Relaxed structures: Y3Ru3Ga8

In Y3Ru3Ga8, one Ru atom in 6 (4-fold site) was replaced by Fe, Cu or Pt. All runs used one cell of 28 atoms, in which the atoms and the lattice relaxed.

Y3Ru3Ga8 (C2/m), relaxed in r2SCAN:
{"group": "C2/m", "cell": {"a": 13.17, "b": 9.675, "c": 4.166, "beta": 108.41}, "sites": [["Ga", "8j", 0.1194, 0.2855, 0.119], ["Ga", "8j", 0.1698, 0.1342, 0.6692], ["Ru", "2b", 0, 0.5, 0], ["Ru", "4h", 0, 0.271, 0.5], ["Y", "2a", 0, 0, 0], ["Y", "4i", 0.167, 0.5, 0.6661]]}

Y3Ru3Ga8 (C2/m), relaxed in PBEsol:
{"group": "C2/m", "cell": {"a": 13.09, "b": 9.578, "c": 4.14, "beta": 108.41}, "sites": [["Ga", "8j", 0.1201, 0.2853, 0.1197], ["Ga", "8j", 0.1703, 0.134, 0.6698], ["Ru", "2b", 0, 0.5, 0], ["Ru", "4h", 0, 0.2728, 0.5], ["Y", "2a", 0, 0, 0], ["Y", "4i", 0.1682, 0.5, 0.6672]]}

Y3Ru3Ga8 (C2/m), relaxed in r2SCAN+rVV10:
{"group": "C2/m", "cell": {"a": 13.125, "b": 9.629, "c": 4.15, "beta": 108.41}, "sites": [["Ga", "8j", 0.1199, 0.2851, 0.1196], ["Ga", "8j", 0.1699, 0.134, 0.6694], ["Ru", "2b", 0, 0.5, 0], ["Ru", "4h", 0, 0.2714, 0.5], ["Y", "2a", 0, 0, 0], ["Y", "4i", 0.1677, 0.5, 0.6668]]}

Y3Ru3Ga8 (C2/m), relaxed in HSE06:
{"group": "C2/m", "cell": {"a": 13.214, "b": 9.705, "c": 4.171, "beta": 108.35}, "sites": [["Ga", "8j", 0.1172, 0.2871, 0.1166], ["Ga", "8j", 0.1708, 0.1359, 0.6697], ["Ru", "2b", 0, 0.5, 0], ["Ru", "4h", 0, 0.2688, 0.5], ["Y", "2a", 0, 0, 0], ["Y", "4i", 0.1631, 0.5, 0.6619]]}

Fe substituting for Ru (4-fold site) in Y3Ru3Ga8 (C2/m), 1 in 6, spin-polarized, relaxed in r2SCAN:
{"group": "C2/m", "cell": {"a": 13.195, "b": 9.549, "c": 8.34, "beta": 108.44}, "sites": [["Fe", "2d", 0, 0.5, 0.5], ["Ga", "8j", 0.1182, 0.2858, 0.0593], ["Ga", "8j", 0.1269, 0.2842, 0.5633], ["Ga", "8j", 0.1641, 0.1352, 0.8329], ["Ga", "8j", 0.1653, 0.1337, 0.3321], ["Ru", "2b", 0, 0.5, 0], ["Ru", "8j", 0.0003, 0.2876, 0.2573], ["Y", "2a", 0, 0, 0], ["Y", "2c", 0, 0, 0.5], ["Y", "4i", 0.1797, 0.5, 0.8457], ["Y", "4i", 0.1811, 0.5, 0.3343]]}

Fe substituting for Ru (4-fold site) in Y3Ru3Ga8 (C2/m), 1 in 6, spin-polarized, relaxed in PBEsol:
{"group": "C2/m", "cell": {"a": 13.089, "b": 9.487, "c": 8.282, "beta": 108.43}, "sites": [["Fe", "2d", 0, 0.5, 0.5], ["Ga", "8j", 0.1199, 0.2851, 0.0601], ["Ga", "8j", 0.1232, 0.2877, 0.5614], ["Ga", "8j", 0.1669, 0.135, 0.8326], ["Ga", "8j", 0.1672, 0.1341, 0.3344], ["Ru", "2b", 0, 0.5, 0], ["Ru", "8j", 0, 0.2834, 0.7462], ["Y", "2a", 0, 0, 0], ["Y", "2c", 0, 0, 0.5], ["Y", "4i", 0.1763, 0.5, 0.8412], ["Y", "4i", 0.1764, 0.5, 0.3347]]}

Fe substituting for Ru (4-fold site) in Y3Ru3Ga8 (C2/m), 1 in 6, spin-polarized, relaxed in r2SCAN+rVV10:
{"group": "C2/m", "cell": {"a": 13.148, "b": 9.501, "c": 8.316, "beta": 108.44}, "sites": [["Fe", "2d", 0, 0.5, 0.5], ["Ga", "8j", 0.1188, 0.2855, 0.0596], ["Ga", "8j", 0.1274, 0.2841, 0.5636], ["Ga", "8j", 0.164, 0.1352, 0.8329], ["Ga", "8j", 0.1651, 0.1336, 0.3319], ["Ru", "2b", 0, 0.5, 0], ["Ru", "8j", 0.0003, 0.2887, 0.2575], ["Y", "2a", 0, 0, 0], ["Y", "2c", 0, 0, 0.5], ["Y", "4i", 0.1806, 0.5, 0.8459], ["Y", "4i", 0.1818, 0.5, 0.3349]]}

Fe substituting for Ru (4-fold site) in Y3Ru3Ga8 (C2/m), 1 in 6, spin-polarized, relaxed in HSE06:
{"group": "C2/m", "cell": {"a": 13.233, "b": 9.612, "c": 8.346, "beta": 108.41}, "sites": [["Fe", "2d", 0, 0.5, 0.5], ["Ga", "8j", 0.1152, 0.2876, 0.0581], ["Ga", "8j", 0.1255, 0.2817, 0.5625], ["Ga", "8j", 0.1663, 0.1367, 0.8356], ["Ga", "8j", 0.1674, 0.1345, 0.3319], ["Ru", "2b", 0, 0.5, 0], ["Ru", "8j", 0.0002, 0.2827, 0.2573], ["Y", "2a", 0, 0, 0], ["Y", "2c", 0, 0, 0.5], ["Y", "4i", 0.1745, 0.5, 0.8447], ["Y", "4i", 0.1768, 0.5, 0.3309]]}

Cu substituting for Ru (4-fold site) in Y3Ru3Ga8 (C2/m), 1 in 6, relaxed in r2SCAN:
{"group": "C2/m", "cell": {"a": 13.149, "b": 9.586, "c": 8.36, "beta": 108.52}, "sites": [["Cu", "2d", 0, 0.5, 0.5], ["Ga", "8j", 0.12, 0.2843, 0.0602], ["Ga", "8j", 0.1212, 0.2867, 0.5601], ["Ga", "8j", 0.1671, 0.1353, 0.8323], ["Ga", "8j", 0.1693, 0.1344, 0.3357], ["Ru", "2b", 0, 0.5, 0], ["Ru", "8j", 0.0002, 0.2795, 0.2521], ["Y", "2a", 0, 0, 0], ["Y", "2c", 0, 0, 0.5], ["Y", "4i", 0.1743, 0.5, 0.3305], ["Y", "4i", 0.1747, 0.5, 0.8439]]}

Cu substituting for Ru (4-fold site) in Y3Ru3Ga8 (C2/m), 1 in 6, relaxed in PBEsol:
{"group": "C2/m", "cell": {"a": 13.065, "b": 9.489, "c": 8.314, "beta": 108.53}, "sites": [["Cu", "2d", 0, 0.5, 0.5], ["Ga", "8j", 0.1211, 0.284, 0.0607], ["Ga", "8j", 0.1212, 0.2874, 0.5602], ["Ga", "8j", 0.1674, 0.1351, 0.8319], ["Ga", "8j", 0.1695, 0.1344, 0.3363], ["Ru", "2b", 0, 0.5, 0], ["Ru", "8j", 0.0001, 0.2816, 0.2515], ["Y", "2a", 0, 0, 0], ["Y", "2c", 0, 0, 0.5], ["Y", "4i", 0.1751, 0.5, 0.3309], ["Y", "4i", 0.176, 0.5, 0.8445]]}

Cu substituting for Ru (4-fold site) in Y3Ru3Ga8 (C2/m), 1 in 6, relaxed in r2SCAN+rVV10:
{"group": "C2/m", "cell": {"a": 13.106, "b": 9.535, "c": 8.332, "beta": 108.52}, "sites": [["Cu", "2d", 0, 0.5, 0.5], ["Ga", "8j", 0.1206, 0.284, 0.0605], ["Ga", "8j", 0.1216, 0.2865, 0.5604], ["Ga", "8j", 0.167, 0.1352, 0.8322], ["Ga", "8j", 0.1692, 0.1343, 0.3357], ["Ru", "2b", 0, 0.5, 0], ["Ru", "8j", 0.0002, 0.2806, 0.2522], ["Y", "2a", 0, 0, 0], ["Y", "2c", 0, 0, 0.5], ["Y", "4i", 0.1752, 0.5, 0.3312], ["Y", "4i", 0.1756, 0.5, 0.8441]]}

Cu substituting for Ru (4-fold site) in Y3Ru3Ga8 (C2/m), 1 in 6, relaxed in HSE06:
{"group": "C2/m", "cell": {"a": 13.175, "b": 9.623, "c": 8.376, "beta": 108.52}, "sites": [["Cu", "2d", 0, 0.5, 0.5], ["Ga", "8j", 0.1174, 0.2858, 0.059], ["Ga", "8j", 0.1201, 0.2857, 0.5594], ["Ga", "8j", 0.1683, 0.1368, 0.8334], ["Ga", "8j", 0.1705, 0.1354, 0.3357], ["Ru", "2b", 0, 0.5, 0], ["Ru", "8j", 0.0001, 0.2774, 0.2525], ["Y", "2a", 0, 0, 0], ["Y", "2c", 0, 0, 0.5], ["Y", "4i", 0.1712, 0.5, 0.8433], ["Y", "4i", 0.1713, 0.5, 0.3281]]}

Pt substituting for Ru (4-fold site) in Y3Ru3Ga8 (C2/m), 1 in 6, relaxed in r2SCAN:
{"group": "C2/m", "cell": {"a": 13.151, "b": 9.682, "c": 8.337, "beta": 108.49}, "sites": [["Ga", "8j", 0.1185, 0.285, 0.0592], ["Ga", "8j", 0.123, 0.2836, 0.5615], ["Ga", "8j", 0.1683, 0.1341, 0.8354], ["Ga", "8j", 0.1699, 0.133, 0.3338], ["Pt", "2d", 0, 0.5, 0.5], ["Ru", "2b", 0, 0.5, 0], ["Ru", "8j", 0.0005, 0.2751, 0.253], ["Y", "2a", 0, 0, 0], ["Y", "2c", 0, 0, 0.5], ["Y", "4i", 0.1706, 0.5, 0.84], ["Y", "4i", 0.1706, 0.5, 0.3301]]}

Pt substituting for Ru (4-fold site) in Y3Ru3Ga8 (C2/m), 1 in 6, relaxed in PBEsol:
{"group": "C2/m", "cell": {"a": 13.076, "b": 9.586, "c": 8.284, "beta": 108.47}, "sites": [["Ga", "8j", 0.1193, 0.2848, 0.0596], ["Ga", "8j", 0.1235, 0.2834, 0.5617], ["Ga", "8j", 0.1689, 0.134, 0.8355], ["Ga", "8j", 0.1701, 0.133, 0.3339], ["Pt", "2d", 0, 0.5, 0.5], ["Ru", "2b", 0, 0.5, 0], ["Ru", "8j", 0.0004, 0.2766, 0.2526], ["Y", "2a", 0, 0, 0], ["Y", "2c", 0, 0, 0.5], ["Y", "4i", 0.1715, 0.5, 0.3308], ["Y", "4i", 0.1716, 0.5, 0.8402]]}

Pt substituting for Ru (4-fold site) in Y3Ru3Ga8 (C2/m), 1 in 6, relaxed in r2SCAN+rVV10:
{"group": "C2/m", "cell": {"a": 13.109, "b": 9.635, "c": 8.305, "beta": 108.48}, "sites": [["Ga", "8j", 0.119, 0.2846, 0.0595], ["Ga", "8j", 0.1234, 0.2833, 0.5617], ["Ga", "8j", 0.1685, 0.134, 0.8354], ["Ga", "8j", 0.17, 0.133, 0.3338], ["Pt", "2d", 0, 0.5, 0.5], ["Ru", "2b", 0, 0.5, 0], ["Ru", "8j", 0.0004, 0.2754, 0.2529], ["Y", "2a", 0, 0, 0], ["Y", "2c", 0, 0, 0.5], ["Y", "4i", 0.1712, 0.5, 0.3306], ["Y", "4i", 0.1712, 0.5, 0.8401]]}

Pt substituting for Ru (4-fold site) in Y3Ru3Ga8 (C2/m), 1 in 6, relaxed in HSE06:
{"group": "C2/m", "cell": {"a": 13.179, "b": 9.708, "c": 8.351, "beta": 108.49}, "sites": [["Ga", "8j", 0.1162, 0.2865, 0.0582], ["Ga", "8j", 0.1214, 0.2843, 0.5606], ["Ga", "8j", 0.1689, 0.1357, 0.8361], ["Ga", "8j", 0.1704, 0.1343, 0.3339], ["Pt", "2d", 0, 0.5, 0.5], ["Ru", "2b", 0, 0.5, 0], ["Ru", "8j", 0.0004, 0.2744, 0.2534], ["Y", "2a", 0, 0, 0], ["Y", "2c", 0, 0, 0.5], ["Y", "4i", 0.1677, 0.5, 0.8391], ["Y", "4i", 0.1679, 0.5, 0.3284]]}
